Cs4RbCuO2S (P4/mmm)

Cs4RbCuO2S was modelled from Cs4RbCuO2Se (P4/mmm) by replacing Se by S.

The geometry is from r2SCAN (our DFT code, 500 eV cutoff) under symmetry constraints. Single-point runs followed with the hybrid HSE06 (our DFT code) and the hybrid DD-r2SCANH+SOC (our DFT code). Values from PBEsol (our DFT code) follow a separate relaxation.

Computing times, on virtual CPUs of a shared AMD EPYC server
Method | k-points | One run
r2SCAN (our DFT code) | 5×5×3 | 36 s on 1 CPU
PBEsol (our DFT code) | 5×5×3 | 24 s on 1 CPU
r2SCAN+D4 (our DFT code) | 5×5×3 | 56 s on 2 CPUs
mBEEF (VASP) | 5×5×3 | not given
HSE06 (our DFT code) | 3×3×2 | 47 s on 1 CPU
DD-r2SCANH+SOC (our DFT code) | 3×3×2 | 3 min on 4 CPUs
One run is the wall time to compute the 9-atom cell from scratch, at fixed geometry with those k-points, plus any analysis of its bands, orbitals and charges, which differs between methods. One run of DD-r2SCANH+SOC (our DFT code) leaves out the run for its permittivity. Semilocal runs correct the energies, forces and stresses of HSE06 (our DFT code) for a coarse k-mesh, and a single run's time leaves them out.

A machine-learned potential finds that this structure, once disturbed, distorts and gains at least 10 meV per atom. The formation energy's elemental references include the S8 molecule. DD-r2SCANH is a dielectric-dependent global hybrid on r2SCAN, whose share of exact exchange is 1/ε∞. By the cell's electronic permittivity in r2SCAN, 1/ε∞ is 30.6%. The HSE06 k-mesh is coarse, which can put its gap about 0.05 eV off.

Property | Method and value
Band gap (eV) | r2SCAN gives 1.13, HSE06 gives 2.14, PBEsol gives 0.87, DD-r2SCANH+SOC gives 3.44
Formation energy (eV/atom) | r2SCAN gives −1.161, PBEsol gives −1.041
Volume per atom (Å³) | r2SCAN gives 34.37, PBEsol gives 33.15
Bulk modulus (GPa) | PBEsol gives 23
Harmonic-mean electron mass (m_e) | r2SCAN gives 0.592, HSE06 gives 0.536, PBEsol gives 0.508
Shear modulus (GPa) | PBEsol gives 8
Debye temperature from elasticity (K) | PBEsol gives 144
Highest TO phonon at Γ (cm⁻¹) | r2SCAN gives 624, PBEsol gives 623

In r2SCAN the gap is nearly direct; the valence edge is mainly O p and Cu d.

At 0 K, r2SCAN finds a vibration that is very soft or unstable, though local-orbital PBEsol in the program CP2K finds no imaginary vibration at the zone centre.

Tetragonal, P4/mmm (No. 123), with a = 5.849 Å, c = 9.041 Å
O 2g (0, 0, 0.303)
Cu 1b (0, 0, 1/2)
S 1c (1/2, 1/2, 0)
Rb 1a (0, 0, 0)
Cs 4i (0, 1/2, 0.255)

Cs has 2 O at 2.96 and 2 S at 3.72 Å.